Relaxed structures: PbZn3S4

In PbZn3S4, one Pb atom in 4 was replaced by In, Sb or Bi. All runs used one cell of 32 atoms, in which the atoms and the lattice relaxed.

In substituting for Pb in PbZn3S4 (P-43m), 1 in 4, relaxed in r2SCAN:
{"group": "I-43m", "cell": {"a": 11.341}, "sites": [["In", "2a", 0, 0, 0], ["Pb", "6b", 0, 0, 0.5], ["S", "8c", 0.1277, 0.1277, 0.1277], ["S", "24g", 0.1374, 0.3572, 0.3572], ["Zn", "24g", 0.004, 0.2484, 0.7516]]}

In substituting for Pb in PbZn3S4 (P-43m), 1 in 4, relaxed in PBEsol:
{"group": "I-43m", "cell": {"a": 11.259}, "sites": [["In", "2a", 0, 0, 0], ["Pb", "6b", 0, 0, 0.5], ["S", "8c", 0.1281, 0.1281, 0.1281], ["S", "24g", 0.1379, 0.3571, 0.3571], ["Zn", "24g", 0.0034, 0.2483, 0.7517]]}

Sb substituting for Pb in PbZn3S4 (P-43m), 1 in 4, relaxed in r2SCAN:
{"group": "I-43m", "cell": {"a": 11.368}, "sites": [["Pb", "6b", 0, 0, 0.5], ["S", "8c", 0.1359, 0.1359, 0.1359], ["S", "24g", 0.1383, 0.3587, 0.3587], ["Sb", "2a", 0, 0, 0], ["Zn", "24g", 0.0025, 0.2499, 0.7501]]}

Sb substituting for Pb in PbZn3S4 (P-43m), 1 in 4, relaxed in PBEsol:
{"group": "I-43m", "cell": {"a": 11.284}, "sites": [["Pb", "6b", 0, 0, 0.5], ["S", "8c", 0.1359, 0.1359, 0.1359], ["S", "24g", 0.1385, 0.3583, 0.3583], ["Sb", "2a", 0, 0, 0], ["Zn", "24g", 0.0025, 0.2499, 0.7501]]}

Sb substituting for Pb in PbZn3S4 (P-43m), 1 in 4, relaxed in HSE06:
{"group": "I-43m", "cell": {"a": 11.428}, "sites": [["Pb", "6b", 0, 0, 0.5], ["S", "8c", 0.1346, 0.1346, 0.1346], ["S", "24g", 0.1377, 0.359, 0.359], ["Sb", "2a", 0, 0, 0], ["Zn", "24g", 0.003, 0.25, 0.75]]}

Bi substituting for Pb in PbZn3S4 (P-43m), 1 in 4, relaxed in r2SCAN:
{"group": "I-43m", "cell": {"a": 11.392}, "sites": [["Bi", "2a", 0, 0, 0], ["Pb", "6b", 0, 0, 0.5], ["S", "8c", 0.1372, 0.1372, 0.1372], ["S", "24g", 0.1385, 0.3588, 0.3588], ["Zn", "24g", 0.0028, 0.2507, 0.7493]]}

Bi substituting for Pb in PbZn3S4 (P-43m), 1 in 4, relaxed in PBEsol:
{"group": "I-43m", "cell": {"a": 11.314}, "sites": [["Bi", "2a", 0, 0, 0], ["Pb", "6b", 0, 0, 0.5], ["S", "8c", 0.1374, 0.1374, 0.1374], ["S", "24g", 0.1388, 0.3585, 0.3585], ["Zn", "24g", 0.0028, 0.2507, 0.7493]]}

Bi substituting for Pb in PbZn3S4 (P-43m), 1 in 4, relaxed in HSE06:
{"group": "I-43m", "cell": {"a": 11.443}, "sites": [["Bi", "2a", 0, 0, 0], ["Pb", "6b", 0, 0, 0.5], ["S", "8c", 0.1363, 0.1363, 0.1363], ["S", "24g", 0.138, 0.3593, 0.3593], ["Zn", "24g", 0.0029, 0.2507, 0.7493]]}
